Relaxed structures: PdTa2N3Br3

Sheets with different numbers of layers were taken from layered PdTa2N3Br3, stacked as in the bulk. Each sheet stands free in vacuum, and its atoms and in-plane lattice relaxed.

A sheet of PdTa2N3Br3 (Cm), 1 layer, unstable to distortion according to a learned potential, relaxed in PBE+D3(BJ) (VASP):
9
Lattice="3.2397 0 0 -1.6199 8.849 0 0 0 16.295" pbc="T T F"
Br 1.62 7.231 6.441
Br 0 2.006 6.502
N 1.62 4.512 7.507
Pd 0 0.227 8.124
Ta 0 5.44 8.2
Ta 1.62 2.878 8.801
N 0 1.783 9.395
N 0 4.176 9.594
Br 1.62 7.143 9.777
